Cd7HgS8 (P3m1)

The starting structure is that of CdS (P6_3mc), with 1/8 of the Cd replaced by Hg in one ordered arrangement.

How was it computed?
Structure relaxed by r2SCAN in our DFT code. Also run on that structure: the hybrid HSE06 (our DFT code).

Computing times, on virtual CPUs of a shared AMD EPYC server
Method | k-points | One run
r2SCAN (our DFT code) | 7×7×1 | 96 s on 1 CPU
GLLB-SC (GPAW) | 7×7×1 | not given
TM (VASP) | 7×7×1 | not given
HSE06 (our DFT code) | 4×4×1 | 61 s on 2 CPUs
DD-PBE0 (our DFT code) | 4×4×1 | 82 s on 2 CPUs
One run is the wall time to compute the 16-atom cell from scratch, at fixed geometry with those k-points, plus any analysis of its bands, orbitals and charges, which differs between methods. One run of DD-PBE0 (our DFT code) leaves out the run for its permittivity.

Spin-orbit coupling is left out of the properties listed below, though the crystal holds Hg. The formation energy's elemental references include the S8 molecule. For the thermal conductivity, force constants were fitted to randomly displaced supercells, with k-meshes of their own, for the phonons' Boltzmann equation with three-phonon, four-phonon and isotope scattering. The crystal is perfect, ordered and at its 0 K volume, and conduction and scattering by electrons are left out. With r2SCAN or PBEsol, half of about 90 measured crystals came within a fifth and nine in ten within a factor of 2, not counting the softest and most anharmonic, for which no value is given. Heat that tunnels between modes is added, by Wigner's formula. A random alloy can conduct several times less than an ordered one, and tens of times less if its masses differ widely. A learned potential lacks long-range dipole forces, and is typically 10 to 25% from DFT.

Where are the atoms?
The crystal is trigonal (P3m1). Its primitive cell in POSCAR format:
Cd7HgS8
1.0
4.1684 0 0
-2.0842 3.6099 0
0 0 27.0933
S Cd Hg
8 7 1
Direct
0.6667 0.3333 0.2194
0.3333 0.6667 0.0946
0.6667 0.3333 0.4688
0.3333 0.6667 0.3441
0.6667 0.3333 0.7183
0.3333 0.6667 0.5936
0.6667 0.3333 0.9699
0.3333 0.6667 0.8454
0.6667 0.3333 0.1252
0.3333 0.6667 0.0005
0.6667 0.3333 0.3747
0.3333 0.6667 0.2499
0.6667 0.3333 0.6241
0.3333 0.6667 0.4994
0.6667 0.3333 0.8756
0.3333 0.6667 0.7506

What is known of its stability?
At 0 K, r2SCAN finds no imaginary vibration at the zone centre, though PBEsol in our DFT code finds a vibration that is very soft or unstable.

What does the calculation predict?
Band gap (eV): r2SCAN gives 1.11, HSE06 gives 1.68
Formation energy (eV/atom): r2SCAN gives −0.752
Volume per atom (Å³): r2SCAN gives 25.48
Mean lattice thermal conductivity at 300 K (W/(m K)): r2SCAN gives 3.94

In r2SCAN the gap is direct; the valence edge is mainly S p; the conduction edge is mainly Cd s and S s. Local-orbital PBEsol in the program CP2K disagrees on the band gap, giving 0.59 eV. PBEsol in our DFT code disagrees on the band gap, giving 0.66 eV.